Magnetic moments of Ba2FeWO6 (I4/mmm)

The starting structure is Materials Project mp-18845.

VASP relaxed the atoms and the lattice in PBE+U, with PBE PAW potentials (O, Fe_pv, Ba_sv_GW, W_sv), a 520 eV cutoff, Gaussian smearing of 0.05 eV, U = 5.3 eV on Fe d, U = 6.2 eV on W d and 5×5×3 k-points along the computed cell's own vectors. r2SCAN was run once at that geometry, with no U, from the same starting spins. The spins are collinear and spin–orbit coupling is left out, so no moment has an orbital part. An atom's moment is the part within a sphere round it, so the atoms' moments needn't add up to the cell's. In a test, such moments on V to Ni lay typically 0.2 to 0.4 μB from measured ordered moments. In a test, a search of spin orders like the one below ended with antiparallel spins for three in four known antiferromagnets, and with parallel ones for seven in eight ferromagnets.

Computing times, on virtual CPUs of a shared server
Method | k-points | Work | Runs | Total CPU time
PBE+U (VASP) | 5×5×3 | 1 cell of 20 atoms, relaxed | 10 | 2.9 h
r2SCAN (VASP) | 5×5×3 | 1 cell of 20 atoms, fixed geometry | 1 | 6.6 h
A total includes any relaxation, mostly from another method's geometry, and further runs for band edges, spin states, other properties or references, whose cells and meshes can differ.

The PBE+U formation energy is against the pure elements, each relaxed by the same method but with no U on Fe or W. It includes the fitted corrections of Wang et al. (2021) that the Materials Project uses: −0.687 eV for each O, −2.256 eV for each Fe and −4.438 eV for each W. In a test on known compounds, such values lay typically 0.05 eV per atom from measured enthalpies, and over 0.18 in one case of ten. It doesn't show whether the crystal is stable against other compounds.

Net spin moment of the 20-atom cell: PBE+U gives 0.00 μB, r2SCAN gives 0.00 μB
Formation energy: PBE+U gives −2.683 eV/atom
Volume: PBE+U gives 14.12 Å³ per atom

In PBE+U the state given has antiparallel spins that cancel, and a gap at the computed k-points. Its spins started with sizes of 5 μB on Fe. The cell was doubled to hold this order. The crystal was first relaxed from a start with parallel spins, and two other patterns of signs were then tried at that geometry. The lower lay 4 meV per atom of Fe below the first state, so it was relaxed in its turn and is the one given. The first had parallel spins, with a net moment of 8.00 μB for this cell. So small a difference leaves the true order open. The relaxation kept the symmetry of the atoms and their starting spins. Any distortions of under 0.02 Å were then averaged out.

The crystal is tetragonal (I4/mmm). Its 20-atom cell in JSON:
{"lattice_angstrom": [[2.9502, -2.9502, -4.0554], [-2.9502, -2.9502, 4.0554], [-5.9004, 0.0, -8.1109]], "species": ["O", "O", "O", "O", "O", "O", "O", "O", "O", "O", "O", "O", "Fe", "Fe", "Ba", "Ba", "Ba", "Ba", "W", "W"], "fractional": [[0.6172, 0.8515, 0.6172], [0.8789, 0.1211, 0.8789], [0.6211, 0.3789, 0.6211], [0.8828, 0.6485, 0.8828], [0.1485, 0.3828, 0.6172], [0.3515, 0.1172, 0.8828], [0.1172, 0.3515, 0.1172], [0.3789, 0.6211, 0.3789], [0.1211, 0.8789, 0.1211], [0.3828, 0.1485, 0.3828], [0.6485, 0.8828, 0.1172], [0.8515, 0.6172, 0.3828], [0.75, 0.25, 0.75], [0.25, 0.75, 0.25], [0.125, 0.875, 0.625], [0.375, 0.625, 0.875], [0.625, 0.375, 0.125], [0.875, 0.125, 0.375], [0.0, 0.0, 0.0], [0.5, 0.5, 0.5]]}

Spin moments in μB, in the same order of atoms:
PBE+U: 0.02 0.02 0.02 0.02 0.02 0.02 −0.02 −0.02 −0.02 −0.02 −0.02 −0.02 3.74 −3.74 0.00 0.00 0.00 0.00 0.00 0.00
r2SCAN: 0.03 0.04 0.04 0.03 0.03 0.03 −0.03 −0.04 −0.04 −0.03 −0.03 −0.03 3.67 −3.67 0.00 0.00 0.00 0.00 0.00 0.00

The measured lattice constant a is 5.7448 Å (Azad et al., 2002), while PBE+U gives 5.900 Å. The measured lattice constant c is 8.111 Å (Azad et al., 2002), while PBE+U gives 8.111 Å.